Relaxed structures: Co2HfSi2

In Co2HfSi2, every Hf atom was replaced by Ti or Ta. Each began in the structure of Co2HfSi2, and the atoms and the lattice relaxed within its symmetry.

Co2HfSi2 (I4/mmm), relaxed in WC (SIESTA):
{"group": "I4/mmm", "cell": {"a": 3.705, "c": 9.526}, "sites": [["Co", "4d", 0, 0.5, 0.25], ["Hf", "2a", 0, 0, 0], ["Si", "4e", 0, 0, 0.3787]]}

Co2TiSi2 (I4/mmm), relaxed in PBEsol (VASP):
{"group": "I4/mmm", "cell": {"a": 3.613, "c": 9.552}, "sites": [["Co", "4d", 0, 0.5, 0.25], ["Si", "4e", 0, 0, 0.3808], ["Ti", "2a", 0, 0, 0]]}

Co2TiSi2 (I4/mmm), relaxed in WC (SIESTA):
{"group": "I4/mmm", "cell": {"a": 3.626, "c": 9.586}, "sites": [["Co", "4d", 0, 0.5, 0.25], ["Si", "4e", 0, 0, 0.3811], ["Ti", "2a", 0, 0, 0]]}

Co2TaSi2 (I4/mmm), relaxed in PBEsol (VASP):
{"group": "I4/mmm", "cell": {"a": 3.585, "c": 9.648}, "sites": [["Co", "4d", 0, 0.5, 0.25], ["Si", "4e", 0, 0, 0.3816], ["Ta", "2a", 0, 0, 0]]}

Co2TaSi2 (I4/mmm), relaxed in WC (SIESTA):
{"group": "I4/mmm", "cell": {"a": 3.601, "c": 9.649}, "sites": [["Co", "4d", 0, 0.5, 0.25], ["Si", "4e", 0, 0, 0.3817], ["Ta", "2a", 0, 0, 0]]}

Co2TiSi2 (I4/mmm), held on the lattice of Co2HfSi2, relaxed in r2SCAN (VASP):
{"group": "I4/mmm", "cell": {"a": 3.698, "c": 9.534}, "sites": [["Co", "4d", 0, 0.5, 0.25], ["Si", "4e", 0, 0, 0.379], ["Ti", "2a", 0, 0, 0]]}

Co2TiSi2 (I4/mmm), held on the lattice of Co2HfSi2, relaxed in PBEsol (VASP):
{"group": "I4/mmm", "cell": {"a": 3.689, "c": 9.522}, "sites": [["Co", "4d", 0, 0.5, 0.25], ["Si", "4e", 0, 0, 0.3793], ["Ti", "2a", 0, 0, 0]]}

Co2TiSi2 (I4/mmm), held on the lattice of Co2HfSi2, relaxed in WC (SIESTA):
{"group": "I4/mmm", "cell": {"a": 3.705, "c": 9.526}, "sites": [["Co", "4d", 0, 0.5, 0.25], ["Si", "4e", 0, 0, 0.3794], ["Ti", "2a", 0, 0, 0]]}
